Relaxed structures: Cu2SiS3

In Cu2SiS3, one Cu atom in 12 was replaced by Ga, Sn or Sb. All runs used one cell of 36 atoms, in which the atoms and the lattice relaxed.

Ga substituting for Cu in Cu2SiS3 (Cmc21), 1 in 12, relaxed in r2SCAN:
36
Lattice="-5.493 3.1842 -6.0792 5.4724 3.1692 -6.0689 0.0032 -6.4131 -6.1056" pbc="T T T"
Si 0.027 2.071 -15.386
Cu 1.778 -1.078 -15.213
Cu -1.614 -1.025 -15.196
S 0.047 2.192 -13.136
S -1.751 -1.16 -12.937
S 1.787 -1.185 -12.939
Si 0.01 -2.144 -12.376
Si -0.023 4.279 -12.381
Cu 3.733 -2.256 -12.231
Cu -3.744 -2.133 -12.204
Cu -1.659 1 -12.184
Cu 1.764 0.983 -12.183
S 0.004 -2.208 -10.116
S 0.041 4.168 -10.11
S 3.776 -2.09 -9.954
S -3.693 -2.087 -9.93
S -1.767 1.141 -9.924
S 1.798 1.131 -9.91
Si 0.018 2.107 -9.364
Cu 1.82 -1.072 -9.27
Si -0.016 -4.219 -9.202
Cu -1.764 -1.053 -9.191
Cu 3.752 2.124 -9.085
Cu -3.694 2.17 -9.117
S 1.921 -1.361 -7.052
S -0.066 2.248 -7.126
S -0.032 -4.133 -7.007
S -1.813 -1.166 -6.932
S 3.671 1.981 -6.817
S -3.711 2.097 -6.843
Si 0.038 -1.971 -6.24
Cu -1.83 1 -6.085
Ga 0.727 0.326 -5.52
S 0.043 -2.213 -4.001
S -1.735 1.152 -3.774
S 1.831 1.258 -3.635

Ga substituting for Cu in Cu2SiS3 (Cmc21), 1 in 12, relaxed in PBEsol:
36
Lattice="-5.448 3.1535 -6.0532 5.4105 3.1386 -6.0274 -0.0054 -6.3647 -6.0787" pbc="T T T"
Si 0.008 2.044 -15.304
Cu 1.746 -1.086 -15.132
Cu -1.595 -1.016 -15.101
S 0.031 2.151 -13.053
S 1.774 -1.161 -12.88
S -1.778 -1.132 -12.868
Si -0.012 -2.125 -12.316
Si -0.049 4.246 -12.317
Cu 3.65 -2.27 -12.163
Cu -3.722 -2.124 -12.141
Cu -1.663 1 -12.111
Cu 1.732 0.977 -12.114
S -0.011 -2.18 -10.055
S 0.033 4.152 -10.049
S -3.643 -2.09 -9.89
S 3.707 -2.09 -9.909
S -1.792 1.11 -9.876
S 1.792 1.102 -9.865
Si 0.002 2.082 -9.322
Si -0.017 -4.203 -9.165
Cu 1.784 -1.075 -9.227
Cu -1.755 -1.053 -9.135
Cu -3.678 2.164 -9.086
Cu 3.705 2.097 -9.028
S -0.082 2.218 -7.091
S -0.057 -4.154 -6.955
S 1.896 -1.369 -7.026
S -1.811 -1.136 -6.894
S 3.573 1.948 -6.781
S -3.669 2.094 -6.827
Si 0.022 -2.017 -6.228
Cu -1.81 1.008 -6.062
Ga 0.72 0.317 -5.479
S 0.04 -2.168 -3.98
S -1.739 1.119 -3.771
S 1.859 1.249 -3.584

Ga substituting for Cu in Cu2SiS3 (Cmc21), 1 in 12, relaxed in r2SCAN+rVV10:
36
Lattice="-5.4691 3.17 -6.0614 5.4409 3.1523 -6.0456 0.0017 -6.3806 -6.0845" pbc="T T T"
Si 0.02 2.06 -15.332
Cu 1.766 -1.076 -15.16
Cu -1.603 -1.02 -15.141
S 0.042 2.175 -13.09
S -1.756 -1.157 -12.894
S 1.779 -1.18 -12.897
Si 0.004 -2.135 -12.329
Si -0.04 4.257 -12.337
Cu 3.71 -2.254 -12.193
Cu -3.742 -2.113 -12.164
Cu -1.652 0.99 -12.138
Cu 1.744 0.972 -12.138
S -0.001 -2.19 -10.078
S 0.039 4.148 -10.074
S -3.671 -2.08 -9.9
S 3.75 -2.086 -9.925
S -1.772 1.135 -9.89
S 1.794 1.122 -9.877
Si 0.014 2.091 -9.331
Si -0.018 -4.197 -9.169
Cu 1.81 -1.069 -9.242
Cu -1.761 -1.046 -9.158
Cu -3.683 2.173 -9.092
Cu 3.732 2.111 -9.043
S -0.069 2.225 -7.096
S -0.039 -4.105 -6.98
S 1.922 -1.35 -7.031
S -1.819 -1.151 -6.91
S 3.619 1.956 -6.784
S -3.705 2.098 -6.826
Si 0.034 -1.941 -6.211
Cu -1.836 1.004 -6.068
Ga 0.745 0.33 -5.516
S 0.043 -2.197 -3.981
S -1.73 1.139 -3.767
S 1.832 1.258 -3.632

Sn substituting for Cu in Cu2SiS3 (Cmc21), 1 in 12, spin-polarized, relaxed in r2SCAN:
36
Lattice="-5.5185 3.3663 -6.2831 5.4188 3.3175 -6.2177 -0.0074 -6.3035 -6.0484" pbc="T T T"
Si -0.076 2.429 -15.7
Cu 1.769 -0.746 -15.502
Cu -1.812 -0.64 -15.442
S -0.034 2.504 -13.412
S 1.731 -0.844 -13.221
S -1.871 -0.704 -13.159
Si -0.104 -1.664 -12.596
Si -0.011 4.555 -12.644
Cu 1.747 1.323 -12.397
Cu -1.799 1.436 -12.423
Cu -3.665 -1.897 -12.285
Cu 3.472 -1.968 -12.215
S -0.014 -2.046 -10.443
S -0.079 4.468 -10.412
S -1.843 1.306 -10.17
S 1.672 1.382 -10.088
S -3.704 -1.865 -10
S 3.623 -1.875 -9.938
Si -0.131 2.402 -9.634
Cu 1.62 -0.806 -9.353
Cu -1.689 -0.877 -9.315
Cu -3.745 2.236 -9.253
Cu 3.628 2.369 -9.316
Si -0.028 -4.005 -9.099
S -0.487 2.696 -7.526
S 1.709 -1.295 -7.073
S -1.706 -1.048 -6.988
S -3.648 2.186 -6.964
S 3.771 2.199 -7.031
S -0.074 -4.269 -6.784
Si -0.054 -2.178 -6.273
Cu -1.687 1.106 -6.164
Sn 1.427 1.157 -6.026
S -0.012 -2.174 -4.001
S -1.685 1.201 -3.884
S 1.767 1.124 -3.42

Sn substituting for Cu in Cu2SiS3 (Cmc21), 1 in 12, spin-polarized, relaxed in PBEsol:
36
Lattice="-5.4693 3.331 -6.2463 5.3801 3.2857 -6.188 -0.0053 -6.2189 -6.0047" pbc="T T T"
Si -0.066 2.4 -15.617
Cu 1.763 -0.741 -15.416
Cu -1.803 -0.635 -15.358
S -0.024 2.457 -13.328
S 1.753 -0.81 -13.157
S -1.878 -0.664 -13.093
Si 0.004 4.517 -12.579
Si -0.096 -1.617 -12.521
Cu -1.8 1.454 -12.358
Cu 1.736 1.329 -12.341
Cu -3.625 -1.858 -12.204
Cu 3.453 -1.929 -12.135
S 0.004 -2.019 -10.35
S -0.073 4.447 -10.342
S -1.838 1.264 -10.126
S 1.694 1.356 -10.059
S -3.639 -1.859 -9.945
S 3.564 -1.859 -9.884
Si -0.118 2.366 -9.597
Cu -1.662 -0.872 -9.258
Cu 1.608 -0.783 -9.28
Cu 3.613 2.339 -9.282
Cu -3.702 2.169 -9.184
Si -0.019 -3.939 -9.012
S -0.515 2.662 -7.493
S 1.707 -1.184 -7.027
S -1.714 -1.005 -6.965
S 3.742 2.2 -7.026
S -3.578 2.173 -6.921
S -0.061 -4.219 -6.715
Si -0.045 -2.111 -6.235
Cu -1.648 1.112 -6.126
Sn 1.405 1.254 -5.94
S -0.009 -2.13 -3.964
S -1.676 1.178 -3.87
S 1.76 1.07 -3.361

Sn substituting for Cu in Cu2SiS3 (Cmc21), 1 in 12, spin-polarized, relaxed in r2SCAN+rVV10:
36
Lattice="-5.4911 3.3556 -6.2709 5.3882 3.3051 -6.2033 -0.0076 -6.2681 -6.0282" pbc="T T T"
Si -0.078 2.427 -15.665
Cu 1.756 -0.733 -15.465
Cu -1.797 -0.621 -15.4
S -0.034 2.496 -13.383
S 1.729 -0.828 -13.192
S -1.869 -0.683 -13.125
Si -0.104 -1.645 -12.564
Si -0.019 4.542 -12.615
Cu 1.73 1.328 -12.37
Cu -1.791 1.448 -12.393
Cu -3.647 -1.879 -12.251
Cu 3.446 -1.963 -12.179
S -0.009 -2.033 -10.417
S -0.081 4.461 -10.389
S -1.842 1.299 -10.151
S 1.669 1.383 -10.072
S -3.675 -1.851 -9.977
S 3.593 -1.859 -9.913
Si -0.132 2.396 -9.619
Cu -1.67 -0.865 -9.289
Cu 1.603 -0.784 -9.32
Cu 3.61 2.365 -9.289
Cu -3.731 2.224 -9.227
Si -0.022 -3.976 -9.061
S -0.497 2.691 -7.518
S 1.704 -1.27 -7.056
S -1.702 -1.033 -6.977
S 3.728 2.181 -7.016
S -3.626 2.182 -6.948
S -0.074 -4.253 -6.76
Si -0.054 -2.161 -6.256
Cu -1.67 1.107 -6.148
Sn 1.39 1.163 -5.993
S -0.014 -2.157 -3.992
S -1.674 1.197 -3.875
S 1.768 1.113 -3.402

Sn substituting for Cu in Cu2SiS3 (Cmc21), 1 in 12, spin-polarized, relaxed in HSE06:
36
Lattice="-5.5856 3.4136 -6.302 5.4614 3.3532 -6.2218 -0.0092 -6.3711 -6.0537" pbc="T T T"
Si -0.099 2.476 -15.731
Cu 1.783 -0.728 -15.529
Cu -1.843 -0.63 -15.48
S -0.046 2.572 -13.456
S 1.705 -0.873 -13.228
S -1.887 -0.705 -13.179
Si -0.028 4.603 -12.666
Si -0.133 -1.688 -12.629
Cu 1.754 1.31 -12.394
Cu -1.803 1.448 -12.448
Cu -3.718 -1.899 -12.322
Cu 3.493 -1.977 -12.223
S -0.025 -2.087 -10.482
S -0.091 4.486 -10.447
S -1.85 1.339 -10.177
S 1.647 1.424 -10.059
S -3.778 -1.852 -10.011
S 3.671 -1.869 -9.922
Si -0.154 2.439 -9.64
Cu 1.602 -0.807 -9.356
Cu -1.703 -0.883 -9.33
Cu -3.788 2.291 -9.291
Cu 3.644 2.415 -9.307
Si -0.022 -4.042 -9.139
S -0.55 2.757 -7.546
S 1.711 -1.314 -7.03
S -1.704 -1.09 -6.969
S -3.725 2.214 -6.979
S 3.81 2.195 -6.991
S -0.079 -4.289 -6.82
Si -0.053 -2.213 -6.271
Cu -1.77 1.102 -6.175
Sn 1.437 1.181 -6.081
S -0.016 -2.223 -4.014
S -1.679 1.23 -3.876
S 1.77 1.157 -3.483

Sb substituting for Cu in Cu2SiS3 (Cmc21), 1 in 12, relaxed in r2SCAN:
36
Lattice="-5.5275 3.2583 -6.1534 5.4032 3.233 -6.0549 -0.0395 -6.5071 -6.1129" pbc="T T T"
Si -0.136 2.195 -15.469
Cu 1.605 -1.061 -15.338
Cu -1.708 -0.868 -15.16
S -0.15 2.347 -13.214
S 1.575 -1.078 -13.024
S -1.912 -1.053 -12.892
Si -0.177 -2.106 -12.452
Si -0.188 4.444 -12.45
Cu -3.901 -2.164 -12.267
Cu 3.366 -2.246 -12.192
Cu -1.795 1.149 -12.178
Cu 1.588 1.116 -12.248
S -0.105 -2.271 -10.185
S -0.162 4.303 -10.185
S -3.793 -2.069 -9.975
S 1.616 1.242 -9.963
S 3.628 -2.049 -9.924
S -1.874 1.111 -9.898
Cu 1.65 -0.934 -9.36
Si -0.168 2.239 -9.38
Si -0.15 -4.291 -9.231
Cu -1.835 -1.091 -9.189
Cu -3.817 2.24 -9.193
Cu 3.56 2.245 -9.188
S 1.687 -1.844 -7.283
S -0.279 2.447 -7.226
S -0.287 -4.335 -6.984
S -1.819 -1.104 -6.905
S 3.529 2.146 -6.913
S -3.831 2.155 -6.9
Si -0.145 -2.235 -6.347
Cu -0.599 0.568 -5.87
Sb 1.932 0.266 -5.6
S -0.045 -2.224 -4.062
S -1.752 1.181 -3.918
S 1.802 1.329 -3.282

Sb substituting for Cu in Cu2SiS3 (Cmc21), 1 in 12, relaxed in PBEsol:
36
Lattice="-5.4726 3.2254 -6.1278 5.3643 3.2135 -6.036 -0.0436 -6.4045 -6.0638" pbc="T T T"
Si -0.122 2.203 -15.395
Cu 1.607 -1.013 -15.257
Cu -1.69 -0.824 -15.065
S -0.151 2.324 -13.138
S 1.582 -1.01 -12.972
S -1.916 -0.998 -12.821
Si -0.168 -2.049 -12.38
Si -0.179 4.426 -12.396
Cu -3.873 -2.091 -12.2
Cu 1.569 1.147 -12.204
Cu 3.34 -2.166 -12.13
Cu -1.832 1.209 -12.121
S -0.088 -2.184 -10.118
S -0.146 4.299 -10.126
S -3.734 -2.043 -9.931
S 3.581 -2.011 -9.884
S -1.879 1.114 -9.859
S 1.641 1.257 -9.949
Cu 1.654 -0.88 -9.337
Si -0.154 2.231 -9.339
Cu -1.817 -1.059 -9.154
Si -0.141 -4.2 -9.138
Cu -3.785 2.225 -9.124
Cu 3.552 2.241 -9.149
S 1.686 -1.836 -7.312
S -0.189 2.376 -7.168
S -0.274 -4.259 -6.896
S -1.857 -1.053 -6.897
S -3.758 2.141 -6.855
S 3.476 2.151 -6.897
Si -0.142 -2.119 -6.296
Cu -0.621 0.534 -5.818
Sb 1.927 0.248 -5.581
S -0.039 -2.151 -4.011
S -1.744 1.17 -3.899
S 1.816 1.3 -3.264

Sb substituting for Cu in Cu2SiS3 (Cmc21), 1 in 12, relaxed in r2SCAN+rVV10:
36
Lattice="-5.4932 3.2426 -6.1365 5.3748 3.223 -6.0398 -0.0418 -6.4758 -6.0938" pbc="T T T"
Si -0.131 2.188 -15.427
Cu 1.601 -1.056 -15.296
Cu -1.69 -0.857 -15.109
S -0.15 2.337 -13.178
S 1.57 -1.063 -12.993
S -1.908 -1.042 -12.851
Si -0.175 -2.094 -12.413
Si -0.18 4.428 -12.415
Cu -3.881 -2.155 -12.233
Cu 3.34 -2.234 -12.154
Cu 1.574 1.117 -12.216
Cu -1.797 1.158 -12.141
S -0.098 -2.256 -10.156
S -0.159 4.29 -10.157
S -3.763 -2.065 -9.949
S 3.602 -2.037 -9.899
S -1.868 1.101 -9.87
S 1.619 1.244 -9.941
Si -0.166 2.231 -9.356
Cu 1.64 -0.916 -9.338
Si -0.149 -4.268 -9.197
Cu -1.819 -1.088 -9.162
Cu -3.796 2.23 -9.158
Cu 3.55 2.243 -9.164
S 1.677 -1.839 -7.279
S -0.273 2.432 -7.205
S -0.288 -4.318 -6.956
S -1.823 -1.09 -6.888
S -3.785 2.136 -6.872
S 3.503 2.142 -6.899
Si -0.148 -2.215 -6.326
Cu -0.598 0.568 -5.859
Sb 1.929 0.264 -5.589
S -0.043 -2.208 -4.047
S -1.745 1.177 -3.915
S 1.803 1.32 -3.271

Sb substituting for Cu in Cu2SiS3 (Cmc21), 1 in 12, relaxed in HSE06:
36
Lattice="-5.5878 3.3004 -6.1715 5.4322 3.2618 -6.0526 -0.0434 -6.5894 -6.1267" pbc="T T T"
Si -0.165 2.229 -15.507
Cu 1.595 -1.074 -15.374
Cu -1.753 -0.866 -15.19
S -0.17 2.402 -13.259
S 1.544 -1.118 -13.031
S -1.938 -1.077 -12.905
Si -0.209 -2.137 -12.48
Si -0.236 4.468 -12.46
Cu -3.956 -2.2 -12.298
Cu 1.597 1.112 -12.264
Cu 3.356 -2.3 -12.204
Cu -1.802 1.143 -12.199
S -0.118 -2.341 -10.22
S -0.202 4.316 -10.216
S -3.854 -2.065 -9.979
S 1.576 1.272 -9.955
S 3.661 -2.053 -9.914
S -1.898 1.142 -9.904
Cu 1.629 -0.931 -9.356
Si -0.204 2.27 -9.398
Si -0.146 -4.352 -9.281
Cu -1.847 -1.089 -9.197
Cu -3.874 2.239 -9.186
Cu 3.544 2.276 -9.191
S 1.688 -1.886 -7.265
S -0.321 2.51 -7.25
S -0.314 -4.387 -7.042
S -1.781 -1.138 -6.886
S 3.526 2.117 -6.877
S -3.925 2.175 -6.895
Si -0.143 -2.323 -6.375
Cu -0.596 0.611 -5.896
Sb 1.973 0.289 -5.621
S -0.047 -2.281 -4.1
S -1.745 1.201 -3.924
S 1.799 1.334 -3.304
